Crystal record: MgGeSi2N4 (I-4)

This crystal was modelled from MgSiN2 (I-42d) by replacing 50% of the Mg by Ge in an ordered pattern.

Method
The geometry is from PBE (VASP, 520 eV cutoff) under symmetry constraints. Values from r2SCAN+SOC (our DFT code) and the machine-learned potential PET-OMat-S follow a separate relaxation.

Computing times, on virtual CPUs of a shared Intel Xeon (Granite Rapids) server
Method | k-points | One run
PBE (VASP) | 10×10×10 | not given
r2SCAN+SOC (our DFT code) | 10×10×10 | 1.9 min on 4 CPUs
PET-OMat-S | n/a | under 1 s on 1 CPU
One run is the wall time to compute the 8-atom cell from scratch, at fixed geometry with those k-points, plus any analysis of its bands, orbitals and charges, which differs between methods.

A machine-learned potential finds that this structure, once disturbed, distorts and gains at least 74 meV per atom.

Structure
The crystal is tetragonal (I-4). Its primitive cell in POSCAR format:
MgGeSi2N4
1.0
3.9596 -2.4245 2.4245
3.9596 2.4245 -2.4245
-3.9596 2.4245 2.4245
N Ge Mg Si
4 1 1 2
Direct
0.5321 0.6046 0.4026
0.3954 0.798 0.9275
0.202 0.1295 0.5974
0.8705 0.4679 0.0725
0 0 0
0.75 0.25 0.5
0.25 0.75 0.5
0.5 0.5 0

Mg has 4 N at 2.20 Å; Si has 4 N at 1.75 to 1.77 Å; Ge has 4 N at 2.32 Å.

Properties
Property | Method and value
Formation energy (eV/atom) | PBE gives −0.631, r2SCAN+SOC gives −0.719, PET-OMat-S gives −0.688
Volume per atom (Å³) | PBE gives 11.64, r2SCAN+SOC gives 11.40, PET-OMat-S gives 11.66

It has no band gap in PBE. In GPAW, PBE gives a formation energy of −0.569 eV/atom. Local-orbital LDA in the program CP2K disagrees on the formation energy, giving −0.945 eV/atom.

Stability
At 0 K, PET-OMat-S finds it unstable against strain.